Relaxed structures: InGa2Al3As6

In InGa2Al3As6, a fraction x of the As atoms was replaced by P. Every composition used one cell of 24 atoms with 12 of these sites, and the atoms and the lattice relaxed.

InGa2Al3As4P2 (P1), relaxed in PBEsol (VASP):
24
Lattice="1.5154 -7.8732 0.0003 -1.5082 -4.373 6.5436 -8.3453 0.4351 -6.5362" pbc="T T T"
As -6.809 -7.432 -4.062
As -7.572 -3.501 -4.072
Ga -5.298 -3.099 -3.265
Ga -4.573 -6.969 -3.224
Al -8.305 -5.685 -3.219
As -7.582 -9.618 -0.825
P -4.564 -6.993 -0.808
P -8.345 -5.697 -0.825
As -5.308 -3.071 -0.792
As -0.747 -8.306 -0.703
As -1.515 -4.376 -0.719
Ga -6.11 -5.299 -0.054
Ga -5.315 -9.147 0.005
Al -9.065 -7.835 0.008
Al -2.33 -6.566 -0.022
Al -9.789 -3.96 0.018
Al -3.029 -2.629 0.052
P -5.424 -9.217 2.41
As -2.159 -6.555 2.384
As -6.171 -5.264 2.406
P -2.914 -2.585 2.395
In -3.077 -8.791 3.239
In -3.773 -4.772 3.254
Al -0.752 -2.182 3.254

InGa2Al3P6 (P1), relaxed in PBEsol (VASP):
24
Lattice="1.4772 -7.6731 0.0006 -1.4698 -4.2621 6.3829 -8.1368 0.4239 -6.3767" pbc="T T T"
Al -6.638 -7.245 -6.352
Al -7.377 -3.409 -6.352
P -6.647 -7.247 -3.971
P -7.385 -3.411 -3.971
Ga -4.474 -6.829 -3.182
Al -8.089 -5.535 -3.183
Ga -5.212 -2.992 -3.183
Al -8.828 -1.699 -3.183
P -7.402 -9.382 -0.802
P -4.44 -6.823 -0.793
P -8.141 -5.545 -0.802
P -5.179 -2.986 -0.793
P -0.731 -8.098 -0.683
P -1.47 -4.262 -0.683
Ga -5.197 -8.958 -0.022
Al -2.222 -6.396 -0.004
Ga -5.936 -5.121 -0.022
Al -2.961 -2.559 -0.004
P -2.091 -6.37 2.325
P -2.83 -2.534 2.325
P -5.287 -8.975 2.352
P -6.026 -5.139 2.352
In -2.964 -8.527 3.195
In -3.702 -4.691 3.195
